Relaxed structures: Fe2C

Films of Fe2C with (010) faces were cut to different thicknesses. Each has the bulk's composition, and bare surfaces. The in-plane lattice was held at the bulk's, and all atoms relaxed.

Fe2C (Pbcm), spin-polarized, relaxed in r2SCAN:
{"group": "Pbcm", "cell": {"a": 4.53, "b": 4.961, "c": 4.847}, "sites": [["C", "4d", 0.1832, 0.0454, 0.25], ["Fe", "4c", 0.071, 0.75, 0], ["Fe", "4d", 0.4257, 0.1148, 0.75]]}

Fe2C (Pbcm), spin-polarized, relaxed in PBEsol:
{"group": "Pbcm", "cell": {"a": 4.441, "b": 4.862, "c": 4.842}, "sites": [["C", "4d", 0.1871, 0.0404, 0.25], ["Fe", "4c", 0.0633, 0.75, 0], ["Fe", "4d", 0.4189, 0.1153, 0.75]]}

The (010) surface of Fe2C (Pbcm), 4.9 Å film, spin-polarized, relaxed in r2SCAN:
12
Lattice="4.8465 0 0 0 4.5296 0 0 0 17.4695" pbc="T T F"
C 1.212 3.804 6.622
Fe 3.635 2.476 6.936
Fe 0.01 0.318 7.525
Fe 2.413 0.318 7.525
Fe 1.212 2.57 8.081
C 3.635 3.723 8.495
C 1.212 0.807 8.974
Fe 3.635 1.96 9.388
Fe 2.434 4.211 9.945
Fe 4.836 4.211 9.945
Fe 1.212 2.054 10.533
C 3.635 0.726 10.848

The (010) surface of Fe2C (Pbcm), 4.9 Å film, spin-polarized, relaxed in PBEsol:
12
Lattice="4.8417 0 0 0 4.4406 0 0 0 17.4695" pbc="T T F"
C 1.21 3.809 6.62
Fe 3.631 2.45 7.052
Fe 0.005 0.324 7.553
Fe 2.416 0.324 7.553
Fe 1.21 2.539 7.995
C 3.631 3.636 8.5
C 1.21 0.805 8.969
Fe 3.631 1.901 9.475
Fe 2.426 4.117 9.917
Fe 4.837 4.117 9.917
Fe 1.21 1.99 10.418
C 3.631 0.631 10.85

The (010) surface of Fe2C (Pbcm), 7.3 Å film, spin-polarized, relaxed in r2SCAN:
18
Lattice="4.8465 0 0 0 4.5296 0 0 0 19.9004" pbc="T T F"
C 1.212 3.816 6.59
Fe 3.635 2.438 6.894
Fe 0.017 0.317 7.506
Fe 2.406 0.317 7.506
Fe 1.212 2.608 8.072
C 3.635 3.726 8.429
C 1.212 0.859 8.914
Fe 3.635 1.94 9.293
Fe 0 4.169 9.95
Fe 2.423 4.169 9.95
Fe 1.212 1.94 10.607
C 3.635 0.859 10.987
C 1.212 3.726 11.472
Fe 3.635 2.608 11.828
Fe 2.44 0.317 12.394
Fe 4.83 0.317 12.394
Fe 1.212 2.438 13.007
C 3.635 3.816 13.31

The (010) surface of Fe2C (Pbcm), 7.3 Å film, spin-polarized, relaxed in PBEsol:
18
Lattice="4.8417 0 0 0 4.4406 0 0 0 19.9004" pbc="T T F"
C 1.21 3.777 6.614
Fe 3.631 2.433 6.992
Fe 0.005 0.283 7.55
Fe 2.415 0.283 7.55
Fe 1.21 2.543 8.039
C 3.631 3.635 8.501
C 1.21 0.82 8.915
Fe 3.631 1.876 9.333
Fe 0 4.144 9.95
Fe 2.421 4.144 9.95
Fe 1.21 1.876 10.568
C 3.631 0.82 10.986
C 1.21 3.635 11.399
Fe 3.631 2.543 11.862
Fe 2.426 0.283 12.351
Fe 4.836 0.283 12.351
Fe 1.21 2.433 12.908
C 3.631 3.777 13.286

The (010) surface of Fe2C (Pbcm), 9.7 Å film, spin-polarized, relaxed in r2SCAN:
24
Lattice="4.8465 0 0 0 4.5296 0 0 0 22.3314" pbc="T T F"
C 1.212 3.818 6.568
Fe 3.635 2.459 6.869
Fe 0.016 0.318 7.478
Fe 2.407 0.318 7.478
Fe 1.212 2.608 8.06
C 3.635 3.739 8.423
C 1.212 0.842 8.89
Fe 3.635 1.956 9.263
Fe 2.428 4.201 9.933
Fe 4.842 4.201 9.933
Fe 1.212 1.921 10.573
C 3.635 0.843 10.944
C 1.212 3.687 11.387
Fe 3.635 2.608 11.759
Fe 0.004 0.329 12.398
Fe 2.419 0.329 12.398
Fe 1.212 2.574 13.068
C 3.635 3.688 13.441
C 1.212 0.791 13.909
Fe 3.635 1.921 14.272
Fe 2.439 4.212 14.854
Fe 4.83 4.212 14.854
Fe 1.212 2.071 15.462
C 3.635 0.712 15.763

The (010) surface of Fe2C (Pbcm), 9.7 Å film, spin-polarized, relaxed in PBEsol:
24
Lattice="4.8417 0 0 0 4.4406 0 0 0 22.3314" pbc="T T F"
C 1.21 3.777 6.619
Fe 3.631 2.43 6.988
Fe 0.004 0.282 7.551
Fe 2.416 0.282 7.551
Fe 1.21 2.54 8.037
C 3.631 3.638 8.501
C 1.21 0.818 8.919
Fe 3.631 1.872 9.304
Fe 2.425 4.156 9.959
Fe 4.837 4.156 9.959
Fe 1.21 1.863 10.563
C 3.631 0.838 10.976
C 1.21 3.603 11.355
Fe 3.631 2.578 11.769
Fe 0.005 0.285 12.372
Fe 2.416 0.285 12.372
Fe 1.21 2.568 13.028
C 3.631 3.623 13.413
C 1.21 0.802 13.83
Fe 3.631 1.9 14.294
Fe 2.425 4.159 14.78
Fe 4.837 4.159 14.78
Fe 1.21 2.011 15.343
C 3.631 0.663 15.712
